Relaxed structures: Ga2Al2N3P

In Ga2Al2N3P, every P atom was replaced by As or Sb. Each began in the structure of Ga2Al2N3P, and the atoms and the lattice relaxed within its symmetry.

Ga2Al2N3As (Cmm2), relaxed in HSE06:
{"group": "Cmm2", "cell": {"a": 6.673, "b": 6.781, "c": 4.732}, "sites": [["Al", "4e", 0, 0.2773, 0.5262], ["As", "2a", 0, 0, 0.2565], ["Ga", "4d", 0.2275, 0.5, 0.9756], ["N", "2b", 0, 0.5, 0.2652], ["N", "4c", 0.25, 0.25, 0.7373]]}

Ga2Al2N3Sb (Cmm2), relaxed in HSE06:
{"group": "Cmm2", "cell": {"a": 6.812, "b": 7.023, "c": 4.864}, "sites": [["Al", "4e", 0, 0.2865, 0.5348], ["Ga", "4d", 0.2177, 0.5, 0.9648], ["N", "2b", 0, 0.5, 0.2741], ["N", "4c", 0.25, 0.25, 0.7347], ["Sb", "2a", 0, 0, 0.2572]]}

Ga2Al2N3As (Cmm2), held on the lattice of Ga2Al2N3P, relaxed in HSE06:
{"group": "Cmm2", "cell": {"a": 6.609, "b": 6.696, "c": 4.682}, "sites": [["Al", "4e", 0, 0.2774, 0.5268], ["As", "2a", 0, 0, 0.2558], ["Ga", "4d", 0.2267, 0.5, 0.9754], ["N", "2b", 0, 0.5, 0.2649], ["N", "4c", 0.25, 0.25, 0.7374]]}
